Crystal record: HfTi2Al2 (P4/mbm)

The starting structure is a calculated one from the Alexandria database (agm002955236).

r2SCAN: meta-GGA DFT (our DFT code), gave the structure
HSE06: hybrid DFT (our DFT code), at the r2SCAN geometry
PBEsol: plane-wave DFT (our DFT code), relaxed for itself
MACE-MPA-0: machine-learned potential, relaxed for itself

Computing times, on virtual CPUs of a shared AMD EPYC server
Method | k-points | One run
r2SCAN (our DFT code) | 4×4×9 | 37 s on 1 CPU
r2SCAN (VASP) | 4×4×9 | not given
PBEsol (our DFT code) | 4×4×9 | 21 s on 1 CPU
r2SCAN+SOC (our DFT code) | 4×4×9 | 61 s on 2 CPUs
mBEEF (VASP) | 4×4×9 | not given
HSE06 (our DFT code) | 4×4×9 | 50 s on 4 CPUs
MACE-MPA-0 | n/a | under 1 s on 1 CPU
One run is the wall time to compute the 10-atom cell from scratch, at fixed geometry with those k-points, plus any analysis of its bands, orbitals and charges, which differs between methods.

HSE06 tends to make a metal's bands too wide and its moments too large, so a GGA is often nearer to measurement. The density of states is a broadened average over interpolated bands, and can be 20% or more from the value at the Fermi level itself.

Formation energy (eV/atom): r2SCAN gives −0.353, PBEsol gives −0.311, MACE-MPA-0 gives −0.322
Volume per atom (Å³): r2SCAN gives 17.57, PBEsol gives 17.24, MACE-MPA-0 gives 17.45
Bulk modulus (GPa): PBEsol gives 121, MACE-MPA-0 gives 141
Density of states at E_F (states/eV per atom): r2SCAN gives 0.95, HSE06 gives 0.73, PBEsol gives 1.02
Shear modulus (GPa): PBEsol gives 84, MACE-MPA-0 gives 80
Debye temperature from elasticity (K): PBEsol gives 465, MACE-MPA-0 gives 456
Highest phonon at Γ (cm⁻¹): PBEsol gives 441, MACE-MPA-0 gives 384

It has no band gap in r2SCAN, and the states at the Fermi level are mainly Ti d and Hf d. It has none in HSE06 either.

At 0 K, PBEsol finds no imaginary vibration at the zone centre.

data_HfTi2Al2
_symmetry_space_group_name_H-M 'P4/mbm'
_symmetry_Int_Tables_number 127
_cell_length_a 7.407
_cell_length_b 7.407
_cell_length_c 3.203
_cell_angle_alpha 90
_cell_angle_beta 90
_cell_angle_gamma 90
loop_
_atom_site_label
_atom_site_fract_x
_atom_site_fract_y
_atom_site_fract_z
Al1 0.1225 0.3775 0
Ti1 0.3247 0.1753 0.5
Hf1 0 0 0